Computed properties of Mg2Mn3AlSe8 (R-3m)

The starting structure is that of Mg2Mn3AlS8 (R-3m), with S replaced by Se.

How was it computed?
VASP relaxed the cell in PBEsol, with PBE PAW potentials (Mg, Al, Mn_pv, Se), a 500 eV cutoff, Gaussian smearing of 0.1 eV. A copy was also relaxed with the machine-learned potential MACE-MPA-0.

Computing times, on virtual CPUs of a shared server
Method | k-points | One run
PBEsol (VASP) | 5×5×5 | 3.8 min on 4 CPUs
MACE-MPA-0 | n/a | under 1 s on 1 CPU
One run is the wall time to compute the 14-atom cell from scratch, at fixed geometry with those k-points, plus any analysis of its bands, orbitals and charges, which differs between methods.

The density of states is a broadened average over interpolated bands, and can be 20% or more from the value at the Fermi level itself. The formation energy's elemental references include antiferromagnetic fcc Mn. Bulk Mg2Mn3AlSe8 was computed with parallel spins. At its relaxed geometry under PBEsol, one antiparallel start ends within 15 meV per magnetic atom, so the true order is left open.

Where are the atoms?
data_Mg2Mn3AlSe8
_symmetry_space_group_name_H-M 'R-3m'
_symmetry_Int_Tables_number 166
_cell_length_a 7.563
_cell_length_b 7.563
_cell_length_c 18.556
_cell_angle_alpha 90
_cell_angle_beta 90
_cell_angle_gamma 120
loop_
_atom_site_label
_atom_site_fract_x
_atom_site_fract_y
_atom_site_fract_z
Mg1 0 0 0.1252
Al1 0 0 0.5
Mn1 0 0.5 0
Se1 0 0 0.2617
Se2 0.183 0.366 0.0791

What does the calculation predict?
Property | PBEsol | MACE-MPA-0
Formation energy (eV/atom) | −0.664 | −0.733
Spin moment per atom (μB) | 0.85 | n/a
Volume per atom (Å³) | 21.88 | 23.07
Bulk modulus (GPa) | n/a | 59
Density of states within 0.4 eV of E_F (states/eV per atom) | 0.40 | n/a

It has no band gap in PBEsol, and the states at the Fermi level are mainly Mn d and Se p.

What is known of its stability?
At 0 K, MACE-MPA-0 finds no imaginary vibration at the zone centre.